Relaxed structures: IrPtO4

One point defect at a time was put into IrPtO4: O vacancy (next to 3 Ir); O vacancy (next to 3 Pt); Pt vacancy. The perfect cell has 24 atoms. Its lattice was held, and the atoms relaxed.

A neutral O vacancy (next to 3 Ir) in IrPtO4 (P-3m1), 24-atom cell, relaxed in PBE+D3(BJ) (VASP):
{"group": "P3m1", "cell": {"a": 6.289, "c": 8.365}, "sites": [["Ir", "1c", "2/3", "1/3", 0.502], ["Ir", "3d", 0.1553, 0.3106, 0.4913], ["O", "1a", 0, 0, 0.8892], ["O", "1b", "1/3", "2/3", 0.114], ["O", "1b", "1/3", "2/3", 0.5946], ["O", "3d", 0.3271, 0.1636, 0.6079], ["O", "3d", 0.3325, 0.1663, 0.1146], ["O", "3d", 0.5001, 0.0002, 0.889], ["O", "3d", 0.5015, 0.003, 0.3976], ["Pt", "1c", "2/3", "1/3", 0.002], ["Pt", "3d", 0.1667, 0.3334, 0.0014]]}

A neutral O vacancy (next to 3 Pt) in IrPtO4 (P-3m1), 24-atom cell, relaxed in PBE+D3(BJ) (VASP):
{"group": "P3m1", "cell": {"a": 6.289, "c": 8.365}, "sites": [["Ir", "1b", "1/3", "2/3", 0.4988], ["Ir", "3d", 0.3378, 0.1689, 0.498], ["O", "1a", 0, 0, 0.5981], ["O", "1c", "2/3", "1/3", 0.3826], ["O", "1c", "2/3", "1/3", 0.8977], ["O", "3d", 0.0009, 0.5005, 0.6092], ["O", "3d", 0.0044, 0.5022, 0.1123], ["O", "3d", 0.1643, 0.3287, 0.8883], ["O", "3d", 0.1662, 0.3323, 0.3938], ["Pt", "1b", "1/3", "2/3", 0.999], ["Pt", "3d", 0.3204, 0.1602, 0.0023]]}

A neutral Pt vacancy in IrPtO4 (P-3m1), 24-atom cell, relaxed in PBE+D3(BJ) (VASP):
{"group": "P-3m1", "cell": {"a": 6.289, "c": 8.365}, "sites": [["Ir", "1b", 0, 0, 0.5], ["Ir", "3f", 0, 0.5, 0.5], ["O", "2d", "1/3", "2/3", 0.3932], ["O", "2d", "1/3", "2/3", 0.8805], ["O", "6i", 0.1664, 0.3329, 0.6063], ["O", "6i", 0.1842, 0.3683, 0.1129], ["Pt", "3e", 0, 0.5, 0]]}
